Crystal record: Fe4Al3 (I4/mmm)

The starting structure is a calculated one from the Alexandria database (agm003257696).

VASP relaxed the cell in PBEsol, with PBE PAW potentials (Al, Fe), a 500 eV cutoff, Gaussian smearing of 0.1 eV. That geometry also served for HLE17 (VASP). A copy was also relaxed with the machine-learned potential PET-OMat-S and r2SCAN (VASP).

Computing times, on virtual CPUs of a shared Intel Xeon server
Method | k-points | One run
PBEsol (VASP) | 12×12×12 | not given
r2SCAN (VASP) | 12×12×12 | not given
HLE17 (VASP) | 12×12×12 | not given
PET-OMat-S | n/a | under 1 s on 1 CPU
PBEsol+DMFT (w2dynamics) | 12×12×12 | 10 min on 8 CPUs
One run is the wall time to compute the 7-atom cell from scratch, at fixed geometry with those k-points, plus any analysis of its bands, orbitals and charges, which differs between methods. DMFT's k-points and times are for primitive cells, which can have fewer atoms, and one run covers its bands and all the iterations of its loop.

HLE17 is the meta-GGA TPSS with its exchange raised by a quarter and its correlation halved, for band gaps. The density of states is a broadened average over interpolated bands, and can be 20% or more from the value at the Fermi level itself. Bulk Fe4Al3 was computed with parallel spins. At its relaxed geometry under PBEsol, the lower of two antiparallel starts ends within 15 meV per magnetic atom, so the true order is left open.

The crystal is tetragonal (I4/mmm). Its primitive cell in extended XYZ format, in Å:
7
Lattice="0 -2.9416 0 -2.9416 0 0 1.4708 -1.4708 -9.8351" pbc="T T T"
Al 0 0 0
Al -1.471 -1.471 -4.017
Al 0 -2.942 -5.818
Fe -1.471 -1.471 -7.144
Fe 0 -2.942 -2.691
Fe -1.471 -1.471 -1.418
Fe 0 -2.942 -8.417

At 0 K, PET-OMat-S finds no imaginary vibration in a supercell of 28 atoms.

Property | PBEsol | PET-OMat-S | r2SCAN | HLE17
Formation energy (eV/atom) | −0.227 | −0.227 | −0.204 | n/a
Spin moment per atom (μB) | 1.07 | n/a | 1.33 | 1.29
Volume per atom (Å³) | 12.16 | 12.52 | 12.69 | n/a
Bulk modulus (GPa) | n/a | 119 | n/a | n/a
Density of states at E_F (states/eV per atom) | 0.68 | n/a | 0.44 | 0.42

It has no band gap in PBEsol, and the states at the Fermi level are mainly Fe d. Dynamical mean-field theory (PBEsol+DMFT in w2dynamics; U = 6.6 eV and J = 0.82 eV on Fe d) describes the paramagnet at 600 K. Such results depend on U and J. The paramagnet is a metal whose quasiparticles are damped, so its mass enhancement is rough. It has a mass enhancement of 3.0 and unscreened d moments of up to 1.3 μB.